Relaxed structures: Ru2Pt7

In Ru2Pt7, every Ru atom was replaced by Co, Ir or Au. Each began in the structure of Ru2Pt7, and the atoms and the lattice relaxed within its symmetry.

Ru2Pt7 (P-31m), relaxed in r2SCAN (our DFT code):
{"group": "P-31m", "cell": {"a": 4.791, "c": 6.74}, "sites": [["Pt", "1a", 0, 0, 0], ["Pt", "6k", 0, 0.3361, 0.3273], ["Ru", "2c", "1/3", "2/3", 0]]}

Ru2Pt7 (P-31m), relaxed in AM05 (VASP):
{"group": "P-31m", "cell": {"a": 4.748, "c": 6.684}, "sites": [["Pt", "1a", 0, 0, 0], ["Pt", "6k", 0, 0.3359, 0.3276], ["Ru", "2c", "1/3", "2/3", 0]]}

Ru2Pt7 (P-31m), relaxed in rMS-RPBEl (VASP):
{"group": "P-31m", "cell": {"a": 4.761, "c": 6.705}, "sites": [["Pt", "1a", 0, 0, 0], ["Pt", "6k", 0, 0.3357, 0.3279], ["Ru", "2c", "1/3", "2/3", 0]]}

Ru2Pt7 (P-31m), relaxed in r2SCAN+rVV10 (our DFT code):
{"group": "P-31m", "cell": {"a": 4.774, "c": 6.716}, "sites": [["Pt", "1a", 0, 0, 0], ["Pt", "6k", 0, 0.3359, 0.3276], ["Ru", "2c", "1/3", "2/3", 0]]}

Ru2Pt7 (P-31m), relaxed in LDA (SIESTA):
{"group": "P-31m", "cell": {"a": 4.737, "c": 6.674}, "sites": [["Pt", "1a", 0, 0, 0], ["Pt", "6k", 0, 0.3357, 0.3279], ["Ru", "2c", "1/3", "2/3", 0]]}

Co2Pt7 (P-31m), spin-polarized, relaxed in r2SCAN (our DFT code):
{"group": "P-31m", "cell": {"a": 4.755, "c": 6.711}, "sites": [["Co", "2c", "1/3", "2/3", 0], ["Pt", "1a", 0, 0, 0], ["Pt", "6k", 0, 0.3386, 0.3222]]}

Co2Pt7 (P-31m), spin-polarized, relaxed in AM05 (VASP):
{"group": "P-31m", "cell": {"a": 4.707, "c": 6.62}, "sites": [["Co", "2c", "1/3", "2/3", 0], ["Pt", "1a", 0, 0, 0], ["Pt", "6k", 0, 0.3384, 0.3228]]}

Co2Pt7 (P-31m), spin-polarized, relaxed in rMS-RPBEl (VASP):
{"group": "P-31m", "cell": {"a": 4.72, "c": 6.691}, "sites": [["Co", "2c", "1/3", "2/3", 0], ["Pt", "1a", 0, 0, 0], ["Pt", "6k", 0, 0.3375, 0.3235]]}

Co2Pt7 (P-31m), spin-polarized, relaxed in r2SCAN+rVV10 (our DFT code):
{"group": "P-31m", "cell": {"a": 4.736, "c": 6.682}, "sites": [["Co", "2c", "1/3", "2/3", 0], ["Pt", "1a", 0, 0, 0], ["Pt", "6k", 0, 0.3385, 0.3225]]}

Ir2Pt7 (P-31m), relaxed in r2SCAN (our DFT code):
{"group": "P-31m", "cell": {"a": 4.804, "c": 6.772}, "sites": [["Ir", "2c", "1/3", "2/3", 0], ["Pt", "1a", 0, 0, 0], ["Pt", "6k", 0, 0.3348, 0.3305]]}

Ir2Pt7 (P-31m), relaxed in AM05 (VASP):
{"group": "P-31m", "cell": {"a": 4.766, "c": 6.717}, "sites": [["Ir", "2c", "1/3", "2/3", 0], ["Pt", "1a", 0, 0, 0], ["Pt", "6k", 0, 0.3346, 0.3308]]}

Ir2Pt7 (P-31m), relaxed in rMS-RPBEl (VASP):
{"group": "P-31m", "cell": {"a": 4.772, "c": 6.728}, "sites": [["Ir", "2c", "1/3", "2/3", 0], ["Pt", "1a", 0, 0, 0], ["Pt", "6k", 0, 0.3347, 0.3307]]}

Ir2Pt7 (P-31m), relaxed in r2SCAN+rVV10 (our DFT code):
{"group": "P-31m", "cell": {"a": 4.786, "c": 6.748}, "sites": [["Ir", "2c", "1/3", "2/3", 0], ["Pt", "1a", 0, 0, 0], ["Pt", "6k", 0, 0.3347, 0.3307]]}

Au2Pt7 (P-31m), relaxed in PBEsol (our DFT code):
{"group": "P-31m", "cell": {"a": 4.825, "c": 6.89}, "sites": [["Au", "2c", "1/3", "2/3", 0], ["Pt", "1a", 0, 0, 0], ["Pt", "6k", 0, 0.331, 0.3354]]}

Au2Pt7 (P-31m), relaxed in AM05 (VASP):
{"group": "P-31m", "cell": {"a": 4.811, "c": 6.871}, "sites": [["Au", "2c", "1/3", "2/3", 0], ["Pt", "1a", 0, 0, 0], ["Pt", "6k", 0, 0.3309, 0.3354]]}

Au2Pt7 (P-31m), relaxed in rMS-RPBEl (VASP):
{"group": "P-31m", "cell": {"a": 4.822, "c": 6.884}, "sites": [["Au", "2c", "1/3", "2/3", 0], ["Pt", "1a", 0, 0, 0], ["Pt", "6k", 0, 0.3308, 0.3356]]}

Au2Pt7 (P-31m), relaxed in r2SCAN+rVV10 (our DFT code):
{"group": "P-31m", "cell": {"a": 4.832, "c": 6.915}, "sites": [["Au", "2c", "1/3", "2/3", 0], ["Pt", "1a", 0, 0, 0], ["Pt", "6k", 0, 0.3309, 0.3353]]}

Au2Pt7 (P-31m), relaxed in HSE06 (our DFT code):
{"group": "P-31m", "cell": {"a": 4.825, "c": 6.972}, "sites": [["Au", "2c", "1/3", "2/3", 0], ["Pt", "1a", 0, 0, 0], ["Pt", "6k", 0, 0.3306, 0.3351]]}

Au2Pt7 (P-31m), relaxed in LDA (SIESTA):
{"group": "P-31m", "cell": {"a": 4.8, "c": 6.844}, "sites": [["Au", "2c", "1/3", "2/3", 0], ["Pt", "1a", 0, 0, 0], ["Pt", "6k", 0, 0.3307, 0.3356]]}

Au2Pt7 (P-31m), held on the lattice of Ru2Pt7, relaxed in r2SCAN (our DFT code):
{"group": "P-31m", "cell": {"a": 4.791, "c": 6.74}, "sites": [["Au", "2c", "1/3", "2/3", 0], ["Pt", "1a", 0, 0, 0], ["Pt", "6k", 0, 0.3313, 0.335]]}

Au2Pt7 (P-31m), held on the lattice of Ru2Pt7, relaxed in PBEsol (our DFT code):
{"group": "P-31m", "cell": {"a": 4.764, "c": 6.707}, "sites": [["Au", "2c", "1/3", "2/3", 0], ["Pt", "1a", 0, 0, 0], ["Pt", "6k", 0, 0.3314, 0.335]]}

Au2Pt7 (P-31m), held on the lattice of Ru2Pt7, relaxed in AM05 (VASP):
{"group": "P-31m", "cell": {"a": 4.748, "c": 6.684}, "sites": [["Au", "2c", "1/3", "2/3", 0], ["Pt", "1a", 0, 0, 0], ["Pt", "6k", 0, 0.3314, 0.335]]}

Au2Pt7 (P-31m), held on the lattice of Ru2Pt7, relaxed in rMS-RPBEl (VASP):
{"group": "P-31m", "cell": {"a": 4.761, "c": 6.705}, "sites": [["Au", "2c", "1/3", "2/3", 0], ["Pt", "1a", 0, 0, 0], ["Pt", "6k", 0, 0.3313, 0.3351]]}

Au2Pt7 (P-31m), held on the lattice of Ru2Pt7, relaxed in r2SCAN+rVV10 (our DFT code):
{"group": "P-31m", "cell": {"a": 4.773, "c": 6.716}, "sites": [["Au", "2c", "1/3", "2/3", 0], ["Pt", "1a", 0, 0, 0], ["Pt", "6k", 0, 0.3314, 0.335]]}
